Relaxed structures: Ga3AlAs4

Hydrostatic pressure was applied to Ga3AlAs4. The atoms and the lattice relaxed at each pressure.

Ga3AlAs4 (P3m1), at 1 GPa, relaxed in PBE (GPAW):
{"group": "P3m1", "cell": {"a": 4.041, "c": 13.302}, "sites": [["Al", "1a", 0, 0, 0.7504], ["As", "1a", 0, 0, 0.0624], ["As", "1a", 0, 0, 0.5639], ["As", "1c", "2/3", "1/3", 0.3128], ["As", "1c", "2/3", "1/3", 0.8116], ["Ga", "1a", 0, 0, 0.2497], ["Ga", "1c", "2/3", "1/3", 0.5001], ["Ga", "1c", "2/3", "1/3", 0.999]]}

Ga3AlAs4 (P3m1), at 2 GPa, relaxed in PBE (GPAW):
{"group": "P3m1", "cell": {"a": 4.022, "c": 13.241}, "sites": [["Al", "1a", 0, 0, 0.7504], ["As", "1a", 0, 0, 0.0624], ["As", "1a", 0, 0, 0.5639], ["As", "1c", "2/3", "1/3", 0.3129], ["As", "1c", "2/3", "1/3", 0.8116], ["Ga", "1a", 0, 0, 0.2497], ["Ga", "1c", "2/3", "1/3", 0.5001], ["Ga", "1c", "2/3", "1/3", 0.999]]}

Ga3AlAs4 (P3m1), at 3 GPa, relaxed in PBE (GPAW):
{"group": "P3m1", "cell": {"a": 4.004, "c": 13.185}, "sites": [["Al", "1a", 0, 0, 0.7504], ["As", "1a", 0, 0, 0.0624], ["As", "1a", 0, 0, 0.5639], ["As", "1c", "2/3", "1/3", 0.3129], ["As", "1c", "2/3", "1/3", 0.8116], ["Ga", "1a", 0, 0, 0.2497], ["Ga", "1c", "2/3", "1/3", 0.5], ["Ga", "1c", "2/3", "1/3", 0.999]]}

Ga3AlAs4 (P3m1), at 4 GPa, relaxed in PBE (GPAW):
{"group": "P3m1", "cell": {"a": 3.987, "c": 13.131}, "sites": [["Al", "1a", 0, 0, 0.7504], ["As", "1a", 0, 0, 0.0624], ["As", "1a", 0, 0, 0.564], ["As", "1c", "2/3", "1/3", 0.3129], ["As", "1c", "2/3", "1/3", 0.8117], ["Ga", "1a", 0, 0, 0.2497], ["Ga", "1c", "2/3", "1/3", 0.5], ["Ga", "1c", "2/3", "1/3", 0.999]]}
